Relaxed structures: TaNbCo4

In TaNbCo4, one Co atom in 16 was replaced by Al, Mn or Zn. All runs used one cell of 24 atoms, in which the atoms and the lattice relaxed.

TaNbCo4 (F-43m), spin-polarized, relaxed in PBE (VASP):
{"group": "F-43m", "cell": {"a": 6.721}, "sites": [["Co", "16e", 0.1248, 0.1248, 0.6248], ["Nb", "4a", 0, 0, 0], ["Ta", "4c", 0.25, 0.25, 0.25]]}

Al substituting for Co in TaNbCo4 (F-43m), 1 in 16, spin-polarized, relaxed in PBE (VASP):
{"group": "R3m", "cell": {"a": 9.58, "c": 11.584}, "sites": [["Al", "3a", 0, 0, 0.6256], ["Co", "9b", 0.0845, 0.169, 0.7933], ["Co", "9b", 0.1667, 0.3335, 0.9584], ["Co", "9b", 0.1683, 0.0841, 0.4573], ["Co", "18c", 0.0839, 0.4169, 0.7918], ["Nb", "3a", 0, 0, 0.0002], ["Nb", "9b", 0.0058, 0.5029, 0.9988], ["Ta", "3a", 0, 0, 0.2496], ["Ta", "9b", 0.1695, 0.339, 0.5834]]}

Mn substituting for Co in TaNbCo4 (F-43m), 1 in 16, spin-polarized, relaxed in PBE (VASP):
{"group": "R3m", "cell": {"a": 9.54, "c": 11.616}, "sites": [["Co", "9b", 0.0839, 0.1678, 0.7905], ["Co", "9b", 0.1672, 0.3344, 0.9581], ["Co", "9b", 0.1674, 0.0837, 0.4605], ["Co", "18c", 0.0838, 0.4169, 0.7914], ["Mn", "3a", 0, 0, 0.6252], ["Nb", "3a", 0, 0, 0.001], ["Nb", "9b", 0.0027, 0.5014, 0.9989], ["Ta", "3a", 0, 0, 0.2512], ["Ta", "9b", 0.1686, 0.3372, 0.5833]]}

Zn substituting for Co in TaNbCo4 (F-43m), 1 in 16, spin-polarized, relaxed in PBE (VASP):
{"group": "R3m", "cell": {"a": 9.568, "c": 11.603}, "sites": [["Co", "9b", 0.0011, 0.5006, 0.6251], ["Co", "9b", 0.0842, 0.1683, 0.7942], ["Co", "9b", 0.1675, 0.0838, 0.4551], ["Co", "18c", 0.083, 0.4161, 0.7923], ["Nb", "3a", 0, 0, 0.0002], ["Nb", "9b", 0.0057, 0.5028, 0.9993], ["Ta", "3a", 0, 0, 0.2483], ["Ta", "9b", 0.1692, 0.3385, 0.584], ["Zn", "3a", 0, 0, 0.625]]}
